Relaxed structures: Na2MnSiSe4

One point defect at a time was put into Na2MnSiSe4: Mn-on-Na antisite (site 1 of 3); Si vacancy; Mn vacancy (site 2 of 2). The perfect cell has 32 atoms. Its lattice was held, and the atoms relaxed.

A neutral Mn-on-Na antisite (site 1 of 3) in Na2MnSiSe4 (P-4), 32-atom cell, spin-polarized, relaxed in r2SCAN:
{"group": "I-4", "cell": {"a": 9.455, "c": 18.958}, "sites": [["Mn", "2a", 0, 0, 0], ["Mn", "4e", 0, 0, 0.2578], ["Mn", "4f", 0, 0.5, 0.0031], ["Na", "2b", 0, 0, 0.5], ["Na", "2c", 0, 0.5, 0.25], ["Na", "2d", 0, 0.5, 0.75], ["Na", "8g", 0.2405, 0.7513, 0.8784], ["Se", "8g", 0.0443, 0.7275, 0.561], ["Se", "8g", 0.0448, 0.2365, 0.3184], ["Se", "8g", 0.0454, 0.2289, 0.8078], ["Se", "8g", 0.047, 0.7518, 0.0537], ["Si", "8g", 0.2427, 0.2495, 0.8763]]}

A neutral Mn-on-Na antisite (site 1 of 3) in Na2MnSiSe4 (P-4), 32-atom cell, spin-polarized, relaxed in PBEsol:
{"group": "I-4", "cell": {"a": 9.559, "c": 17.8}, "sites": [["Mn", "2a", 0, 0, 0], ["Mn", "4e", 0, 0, 0.2602], ["Mn", "4f", 0, 0.5, 0.0062], ["Na", "2b", 0, 0, 0.5], ["Na", "2c", 0, 0.5, 0.25], ["Na", "2d", 0, 0.5, 0.75], ["Na", "8g", 0.2369, 0.7508, 0.8791], ["Se", "8g", 0.0457, 0.7238, 0.5571], ["Se", "8g", 0.0461, 0.2341, 0.3175], ["Se", "8g", 0.0475, 0.2264, 0.8025], ["Se", "8g", 0.0489, 0.7525, 0.0491], ["Si", "8g", 0.2412, 0.2493, 0.8768]]}

A neutral Si vacancy in Na2MnSiSe4 (P-4), 32-atom cell, spin-polarized, relaxed in r2SCAN:
31
Lattice="-6.686 -6.686 0 -6.686 6.686 0 0 6.686 -9.4789" pbc="T T T"
Se -8.411 2.363 -8.568
Se -4.961 4.323 -8.568
Na -6.288 0.532 -8.391
Na -7.084 6.154 -8.391
Se -11.886 4.579 -8.328
Se -8.172 8.793 -8.328
Na -3.343 6.686 -8.13
Si -6.686 10.029 -7.109
Na -10.029 6.686 -6.086
Se -1.236 4.829 -5.891
Se -5.45 8.543 -5.891
Na -9.496 2.945 -5.828
Na -3.876 3.741 -5.828
Se -5.707 1.618 -5.651
Se -7.665 5.068 -5.651
Mn -6.654 -0.208 -4.524
Mn -6.718 6.894 -4.524
Se -4.695 -1.391 -3.618
Se -8.548 1.177 -3.638
Se -1.991 1.391 -3.618
Se -4.824 5.509 -3.638
Na -6.686 3.343 -3.085
Si -10.029 0 -2.37
Si -3.343 0 -2.37
Na -6.686 -3.343 -1.653
Se -8.852 -1.481 -1.102
Se -4.734 1.352 -1.121
Se -11.206 1.481 -1.102
Se -8.638 5.335 -1.121
Mn -3.551 3.311 -0.215
Mn -9.821 3.375 -0.215

A neutral Si vacancy in Na2MnSiSe4 (P-4), 32-atom cell, spin-polarized, relaxed in PBEsol:
31
Lattice="-6.7591 -6.7591 0 -6.7591 6.7591 0 0 6.7591 -8.8999" pbc="T T T"
Se -8.515 2.379 -8.037
Se -5.003 4.38 -8.037
Na -6.546 0.379 -7.948
Se -11.997 4.587 -7.894
Na -6.973 6.38 -7.948
Se -8.28 8.931 -7.894
Na -3.38 6.759 -7.411
Si -6.759 10.139 -6.676
Na -10.139 6.759 -5.938
Se -1.207 4.901 -5.457
Se -5.552 8.617 -5.457
Na -9.761 3.166 -5.401
Na -3.757 3.593 -5.401
Se -5.758 1.623 -5.312
Se -7.76 5.136 -5.312
Mn -6.68 -0.184 -4.239
Mn -6.838 6.943 -4.239
Se -4.752 -1.403 -3.451
Se -8.611 1.148 -3.498
Se -2.007 1.403 -3.451
Se -4.907 5.611 -3.498
Na -6.759 3.38 -2.846
Si -10.139 0 -2.225
Si -3.38 0 -2.224
Na -6.759 -3.38 -1.603
Se -8.991 -1.528 -0.952
Se -4.783 1.372 -0.998
Se -11.287 1.528 -0.952
Se -8.735 5.387 -0.998
Mn -3.563 3.301 -0.211
Mn -9.955 3.458 -0.211

A neutral Mn vacancy (site 2 of 2) in Na2MnSiSe4 (P-4), 32-atom cell, spin-polarized, relaxed in r2SCAN:
{"group": "I-4", "cell": {"a": 9.455, "c": 18.958}, "sites": [["Mn", "2a", 0, 0, 0], ["Mn", "2b", 0, 0, 0.5], ["Mn", "2d", 0, 0.5, 0.75], ["Na", "4e", 0, 0, 0.3017], ["Na", "4f", 0, 0.5, 0.0005], ["Na", "8g", 0.1864, 0.7407, 0.1616], ["Se", "8g", 0.0241, 0.2305, 0.5718], ["Se", "8g", 0.0445, 0.7348, 0.8019], ["Se", "8g", 0.0639, 0.7076, 0.3062], ["Se", "8g", 0.0653, 0.2229, 0.0583], ["Si", "8g", 0.2354, 0.2511, 0.6294]]}

A neutral Mn vacancy (site 2 of 2) in Na2MnSiSe4 (P-4), 32-atom cell, spin-polarized, relaxed in PBEsol:
{"group": "I-4", "cell": {"a": 9.559, "c": 17.8}, "sites": [["Mn", "2a", 0, 0, 0], ["Mn", "2b", 0, 0, 0.5], ["Mn", "2d", 0, 0.5, 0.75], ["Na", "4e", 0, 0, 0.2979], ["Na", "4f", 0, 0.5, 0.0134], ["Na", "8g", 0.21, 0.7448, 0.1552], ["Se", "8g", 0.0244, 0.2316, 0.5662], ["Se", "8g", 0.047, 0.7306, 0.7982], ["Se", "8g", 0.0625, 0.7076, 0.3043], ["Se", "8g", 0.0676, 0.2185, 0.0543], ["Si", "8g", 0.2331, 0.2502, 0.6288]]}
